Relaxed structures: ZrGeO4

Biaxial strain was applied to ZrGeO4 in the (110) plane. Positive strain is tensile. Indices refer to the conventional cell of the ordered crystal (I-4m2). The atoms and the rest of the lattice relaxed, so that the only stress is the imposed one.

ZrGeO4 (I-4m2), relaxed in LDA (VASP):
{"group": "I-4m2", "cell": {"a": 3.788, "c": 10.2}, "sites": [["Ge", "2a", 0, 0, 0], ["O", "4e", 0, 0, 0.1838], ["O", "4f", 0, 0.5, 0.5375], ["Zr", "2d", 0, 0.5, 0.75]]}

ZrGeO4 (I-4m2), relaxed in PBEsol+D3(BJ)-ATM (our DFT code):
{"group": "I-4m2", "cell": {"a": 3.805, "c": 10.199}, "sites": [["Ge", "2a", 0, 0, 0], ["O", "4e", 0, 0, 0.1846], ["O", "4f", 0, 0.5, 0.5372], ["Zr", "2d", 0, 0.5, 0.75]]}

ZrGeO4 (I-4m2), +1.5% biaxial strain in the (110) plane, relaxed in LDA (VASP):
{"group": "F222", "cell": {"a": 5.262, "b": 5.437, "c": 10.354}, "sites": [["Ge", "4a", 0, 0, 0], ["O", "8g", 0, 0, 0.1827], ["O", "8h", 0.25, 0.25, 0.5393], ["Zr", "4d", 0.25, 0.25, 0.75]]}

ZrGeO4 (I-4m2), +1.5% biaxial strain in the (110) plane, relaxed in PBEsol+D3(BJ)-ATM (our DFT code):
{"group": "F222", "cell": {"a": 5.287, "b": 5.462, "c": 10.352}, "sites": [["Ge", "4a", 0, 0, 0], ["O", "8g", 0, 0, 0.1835], ["O", "8h", 0.25, 0.25, 0.539], ["Zr", "4d", 0.25, 0.25, 0.75]]}

ZrGeO4 (I-4m2), +1.5% biaxial strain in the (110) plane, relaxed in PBE (CP2K):
{"group": "F222", "cell": {"a": 5.383, "b": 5.558, "c": 10.557}, "sites": [["Ge", "4a", 0, 0, 0], ["O", "8g", 0, 0, 0.184], ["O", "8h", 0.25, 0.25, 0.5416], ["Zr", "4d", 0.25, 0.25, 0.75]]}

ZrGeO4 (I-4m2), +3% biaxial strain in the (110) plane, relaxed in LDA (VASP):
{"group": "F222", "cell": {"a": 5.169, "b": 5.517, "c": 10.507}, "sites": [["Ge", "4a", 0, 0, 0], ["O", "8g", 0, 0, 0.1817], ["O", "8h", 0.25, 0.25, 0.5411], ["Zr", "4d", 0.25, 0.25, 0.75]]}

ZrGeO4 (I-4m2), +3% biaxial strain in the (110) plane, relaxed in PBEsol+D3(BJ)-ATM (our DFT code):
{"group": "F222", "cell": {"a": 5.194, "b": 5.543, "c": 10.505}, "sites": [["Ge", "4a", 0, 0, 0], ["O", "8g", 0, 0, 0.1825], ["O", "8h", 0.25, 0.25, 0.5409], ["Zr", "4d", 0.25, 0.25, 0.75]]}

ZrGeO4 (I-4m2), +3% biaxial strain in the (110) plane, relaxed in PBE (CP2K):
{"group": "F222", "cell": {"a": 5.29, "b": 5.64, "c": 10.713}, "sites": [["Ge", "4a", 0, 0, 0], ["O", "8g", 0, 0, 0.1832], ["O", "8h", 0.25, 0.25, 0.5433], ["Zr", "4d", 0.25, 0.25, 0.75]]}

ZrGeO4 (I-4m2), +4.5% biaxial strain in the (110) plane, relaxed in LDA (VASP):
{"group": "F222", "cell": {"a": 5.076, "b": 5.598, "c": 10.66}, "sites": [["Ge", "4a", 0, 0, 0], ["O", "8g", 0, 0, 0.1809], ["O", "8h", 0.25, 0.25, 0.5429], ["Zr", "4d", 0.25, 0.25, 0.75]]}

ZrGeO4 (I-4m2), +4.5% biaxial strain in the (110) plane, relaxed in PBEsol+D3(BJ)-ATM (our DFT code):
{"group": "F222", "cell": {"a": 5.102, "b": 5.623, "c": 10.658}, "sites": [["Ge", "4a", 0, 0, 0], ["O", "8g", 0, 0, 0.1817], ["O", "8h", 0.25, 0.25, 0.5427], ["Zr", "4d", 0.25, 0.25, 0.75]]}

ZrGeO4 (I-4m2), +4.5% biaxial strain in the (110) plane, relaxed in r2SCAN (our DFT code):
{"group": "F222", "cell": {"a": 5.135, "b": 5.649, "c": 10.644}, "sites": [["Ge", "4a", 0, 0, 0], ["O", "8g", 0, 0, 0.1811], ["O", "8h", 0.25, 0.25, 0.5409], ["Zr", "4d", 0.25, 0.25, 0.75]]}

ZrGeO4 (I-4m2), +4.5% biaxial strain in the (110) plane, relaxed in PBE (CP2K):
{"group": "F222", "cell": {"a": 5.2, "b": 5.723, "c": 10.869}, "sites": [["Ge", "4a", 0, 0, 0], ["O", "8g", 0, 0, 0.1826], ["O", "8h", 0.25, 0.25, 0.545], ["Zr", "4d", 0.25, 0.25, 0.75]]}

ZrGeO4 (I-4m2), +4.5% biaxial strain in the (110) plane, other dimensions held, relaxed in LDA (VASP):
{"group": "F222", "cell": {"a": 5.356, "b": 5.598, "c": 10.66}, "sites": [["Ge", "4a", 0, 0, 0], ["O", "8g", 0, 0, 0.182], ["O", "8h", 0.25, 0.25, 0.5434], ["Zr", "4d", 0.25, 0.25, 0.75]]}

ZrGeO4 (I-4m2), +4.5% biaxial strain in the (110) plane, other dimensions held, relaxed in PBEsol+D3(BJ)-ATM (our DFT code):
{"group": "F222", "cell": {"a": 5.381, "b": 5.623, "c": 10.658}, "sites": [["Ge", "4a", 0, 0, 0], ["O", "8g", 0, 0, 0.1827], ["O", "8h", 0.25, 0.25, 0.5432], ["Zr", "4d", 0.25, 0.25, 0.75]]}

ZrGeO4 (I-4m2), +4.5% biaxial strain in the (110) plane, other dimensions held, relaxed in r2SCAN (our DFT code):
{"group": "F222", "cell": {"a": 5.406, "b": 5.649, "c": 10.644}, "sites": [["Ge", "4a", 0, 0, 0], ["O", "8g", 0, 0, 0.1819], ["O", "8h", 0.25, 0.25, 0.5415], ["Zr", "4d", 0.25, 0.25, 0.75]]}

ZrGeO4 (I-4m2), +4.5% biaxial strain in the (110) plane, other dimensions held, relaxed in PBE (CP2K):
{"group": "F222", "cell": {"a": 5.476, "b": 5.723, "c": 10.869}, "sites": [["Ge", "4a", 0, 0, 0], ["O", "8g", 0, 0, 0.1837], ["O", "8h", 0.25, 0.25, 0.5457], ["Zr", "4d", 0.25, 0.25, 0.75]]}
